Trigonal LiOs2AgO6 from first principles

The starting structure is that of LiOsO3 (R-3c), with 1/2 of the Li replaced by Ag in one ordered arrangement.

The geometry is from PBEsol (VASP, 520 eV cutoff) under symmetry constraints. Values from the machine-learned potential PET-OMat-S follow a separate relaxation.

Computing times, on virtual CPUs of a shared server
Method | k-points | One run
PBEsol (VASP) | 8×8×8 | 3 min on 2 CPUs
SCAN (VASP) | 8×8×8 | 7.5 min on 2 CPUs
PET-OMat-S | n/a | under 1 s on 1 CPU
One run is the wall time to compute the 10-atom cell from scratch, at fixed geometry with those k-points, plus any analysis of its bands, orbitals and charges, which differs between methods.

The density of states is a broadened average over interpolated bands, and can be 20% or more from the value at the Fermi level itself.

{"space_group": "R32 (No. 155, hexagonal axes)", "abc_angstrom": [5.284, 5.284, 13.093], "angles": [90, 90, 120], "sites": [["Li", "3a", 0, 0, 0], ["O", "9e", 0, 0.4102, 0.5], ["O", "9d", 0, 0.6205, 0], ["Ag", "3b", 0, 0, 0.5], ["Os", "6c", 0, 0, 0.2509]]}

Property | PBEsol | PET-OMat-S
Formation energy (eV/atom) | −0.989 | n/a
Volume per atom (Å³) | 10.55 | 11.00
Bulk modulus (GPa) | n/a | 177
Density of states at E_F (states/eV per atom) | 0.60 | n/a

It has no band gap in PBEsol, and the states at the Fermi level are mainly Os d and O p.

At 0 K, PET-OMat-S finds no imaginary vibration in a supercell of 80 atoms.